Crystal record: Ti3V2CN4 (R-3m)

The starting structure is that of TiN (Fm-3m), with 1/5 of the N replaced by C and 2/5 of the Ti replaced by V in one ordered arrangement.

LDA: plane-wave DFT (VASP), gave the structure
MACE-MPA-0: machine-learned potential, relaxed for itself

Computing times, on virtual CPUs of a shared server
Method | k-points | One run
LDA (VASP) | 11×11×11 | 4 min on 2 CPUs
r2SCAN (VASP) | 11×11×11 | 3.1 min on 12 CPUs
MACE-MPA-0 | n/a | under 1 s on 1 CPU
One run is the wall time to compute the 10-atom cell from scratch, at fixed geometry with those k-points, plus any analysis of its bands, orbitals and charges, which differs between methods.

The density of states is a broadened average over interpolated bands, and can be 20% or more from the value at the Fermi level itself. The formation energy's elemental references include diamond-cubic C. The k-mesh alone can make changes of about 3% in the density of states, so its trend here is hardly resolved.

Property | LDA | MACE-MPA-0
Formation energy (eV/atom) | −1.701 | −1.340
Volume per atom (Å³) | 8.84 | 9.38
Bulk modulus (GPa) | n/a | 242
Density of states at E_F (states/eV per atom) | 0.48 | n/a

It has no band gap in LDA, and the states at the Fermi level are mainly V d and Ti d.

At 0 K, MACE-MPA-0 finds no imaginary vibration in a supercell of 40 atoms.

The crystal is trigonal (R-3m). Its primitive cell in extended XYZ format, in Å:
10
Lattice="2.9257 0 0 1.4628 0 -2.5337 -1.4628 11.9227 0.8446" pbc="T T T"
C 1.463 5.961 -0.845
N 0 3.63 0
N 2.926 1.219 -1.689
N 0 10.704 0
N 2.926 8.293 -1.689
Ti 1.463 2.422 -0.845
Ti 0 0 0
Ti 1.463 9.5 -0.845
V 2.926 4.838 -1.689
V 0 7.085 0